Computed properties of CoNi3GeSi3 (Pm)

The starting structure is that of NiSi (Pnma), with 1/4 of the Si replaced by Ge and 1/4 of the Ni replaced by Co in one ordered arrangement.

We optimised the atoms and lattice with plane-wave PBEsol in our DFT code, keeping the symmetry. For comparison we relaxed it with the machine-learned potential MACE-MPA-0.

Computing times, on virtual CPUs of a shared Intel Xeon (Granite Rapids) server
Method | k-points | One run
PBEsol (our DFT code) | 8×12×7 | 2.8 min on 2 CPUs
r2SCAN+rVV10 (VASP) | 8×12×7 | not given
MACE-MPA-0 | n/a | under 1 s on 1 CPU
One run is the wall time to compute the 8-atom cell from scratch, at fixed geometry with those k-points, plus any analysis of its bands, orbitals and charges, which differs between methods.

The density of states is a broadened average over interpolated bands, and can be 20% or more from the value at the Fermi level itself. The properties listed below are for a state with no moment on Co or Ni. The k-mesh alone can make changes of about 3% in the density of states, so its trend here is hardly resolved.

data_CoNi3GeSi3
_symmetry_space_group_name_H-M 'Pm'
_symmetry_Int_Tables_number 6
_cell_length_a 5.196
_cell_length_b 3.257
_cell_length_c 5.686
_cell_angle_alpha 90
_cell_angle_beta 90.1
_cell_angle_gamma 90
loop_
_atom_site_label
_atom_site_fract_x
_atom_site_fract_y
_atom_site_fract_z
Si1 0.8152 0.5 0.4251
Si2 0.1917 0 0.5815
Si3 0.6806 0 0.9133
Co1 0.4951 0.5 0.6877
Ni1 0.5135 0 0.316
Ni2 0.997 0 0.1935
Ni3 0.9882 0.5 0.8052
Ge1 0.3188 0.5 0.0777

Property | PBEsol | MACE-MPA-0
Formation energy (eV/atom) | −0.542 | −0.467
Volume per atom (Å³) | 12.03 | 12.33
Bulk modulus (GPa) | 185 | 164
Density of states at E_F (states/eV per atom) | 0.28 | n/a
Shear modulus (GPa) | 80 | 75
Highest phonon at Γ (cm⁻¹) | 417 | 365

It has no band gap in PBEsol, and the states at the Fermi level are mainly Ni d and Co d. The tight-binding model GFN1-xTB disagrees on the shear modulus, giving 43 GPa.

At 0 K, PBEsol finds no imaginary vibration at the zone centre.